Relaxed structures: TaCo2

Biaxial strain was applied to TaCo2 in the (0001) plane. Positive strain is tensile. The atoms and the rest of the lattice relaxed, so that the only stress is the imposed one.

TaCo2 (P63/mmc), relaxed in r2SCAN (VASP):
{"group": "P6_3/mmc", "cell": {"a": 4.711, "c": 7.706}, "sites": [["Co", "2a", 0, 0, 0], ["Co", "6h", 0.1673, 0.3347, 0.75], ["Ta", "4f", "1/3", "2/3", 0.0669]]}

TaCo2 (P63/mmc), relaxed in AM05 (VASP):
{"group": "P6_3/mmc", "cell": {"a": 4.687, "c": 7.651}, "sites": [["Co", "2a", 0, 0, 0], ["Co", "6h", 0.1676, 0.3352, 0.75], ["Ta", "4f", "1/3", "2/3", 0.0658]]}

TaCo2 (P63/mmc), -1% biaxial strain in the (0001) plane, relaxed in r2SCAN (VASP):
{"group": "P6_3/mmc", "cell": {"a": 4.664, "c": 7.764}, "sites": [["Co", "2a", 0, 0, 0], ["Co", "6h", 0.1673, 0.3346, 0.75], ["Ta", "4f", "1/3", "2/3", 0.068]]}

TaCo2 (P63/mmc), -1% biaxial strain in the (0001) plane, relaxed in PBEsol (GPAW):
{"group": "P6_3/mmc", "cell": {"a": 4.658, "c": 7.735}, "sites": [["Co", "2a", 0, 0, 0], ["Co", "6h", 0.1676, 0.3353, 0.75], ["Ta", "4f", "1/3", "2/3", 0.067]]}

TaCo2 (P63/mmc), -0.5% biaxial strain in the (0001) plane, relaxed in r2SCAN (VASP):
{"group": "P6_3/mmc", "cell": {"a": 4.688, "c": 7.735}, "sites": [["Co", "2a", 0, 0, 0], ["Co", "6h", 0.1673, 0.3346, 0.75], ["Ta", "4f", "1/3", "2/3", 0.0674]]}

TaCo2 (P63/mmc), -0.5% biaxial strain in the (0001) plane, relaxed in PBEsol (GPAW):
{"group": "P6_3/mmc", "cell": {"a": 4.682, "c": 7.706}, "sites": [["Co", "2a", 0, 0, 0], ["Co", "6h", 0.1677, 0.3354, 0.75], ["Ta", "4f", "1/3", "2/3", 0.0665]]}

TaCo2 (P63/mmc), +0.5% biaxial strain in the (0001) plane, relaxed in r2SCAN (VASP):
{"group": "P6_3/mmc", "cell": {"a": 4.735, "c": 7.678}, "sites": [["Co", "2a", 0, 0, 0], ["Co", "6h", 0.1674, 0.3348, 0.75], ["Ta", "4f", "1/3", "2/3", 0.0663]]}

TaCo2 (P63/mmc), +0.5% biaxial strain in the (0001) plane, relaxed in PBEsol (GPAW):
{"group": "P6_3/mmc", "cell": {"a": 4.729, "c": 7.651}, "sites": [["Co", "2a", 0, 0, 0], ["Co", "6h", 0.1679, 0.3357, 0.75], ["Ta", "4f", "1/3", "2/3", 0.0656]]}

TaCo2 (P63/mmc), +1% biaxial strain in the (0001) plane, relaxed in r2SCAN (VASP):
{"group": "P6_3/mmc", "cell": {"a": 4.758, "c": 7.651}, "sites": [["Co", "2a", 0, 0, 0], ["Co", "6h", 0.1674, 0.3349, 0.75], ["Ta", "4f", "1/3", "2/3", 0.0658]]}

TaCo2 (P63/mmc), +1% biaxial strain in the (0001) plane, relaxed in PBEsol (GPAW):
{"group": "P6_3/mmc", "cell": {"a": 4.752, "c": 7.624}, "sites": [["Co", "2a", 0, 0, 0], ["Co", "6h", 0.168, 0.3359, 0.75], ["Ta", "4f", "1/3", "2/3", 0.0652]]}

TaCo2 (P63/mmc), +1% biaxial strain in the (0001) plane, relaxed in AM05 (VASP):
{"group": "P6_3/mmc", "cell": {"a": 4.734, "c": 7.596}, "sites": [["Co", "2a", 0, 0, 0], ["Co", "6h", 0.1678, 0.3355, 0.75], ["Ta", "4f", "1/3", "2/3", 0.065]]}

TaCo2 (P63/mmc), +1% biaxial strain in the (0001) plane, other dimensions held, relaxed in r2SCAN (VASP):
{"group": "P6_3/mmc", "cell": {"a": 4.758, "c": 7.707}, "sites": [["Co", "2a", 0, 0, 0], ["Co", "6h", 0.1673, 0.3346, 0.75], ["Ta", "4f", "1/3", "2/3", 0.0663]]}

TaCo2 (P63/mmc), +1% biaxial strain in the (0001) plane, other dimensions held, relaxed in PBEsol (GPAW):
{"group": "P6_3/mmc", "cell": {"a": 4.752, "c": 7.679}, "sites": [["Co", "2a", 0, 0, 0], ["Co", "6h", 0.1678, 0.3356, 0.75], ["Ta", "4f", "1/3", "2/3", 0.0656]]}
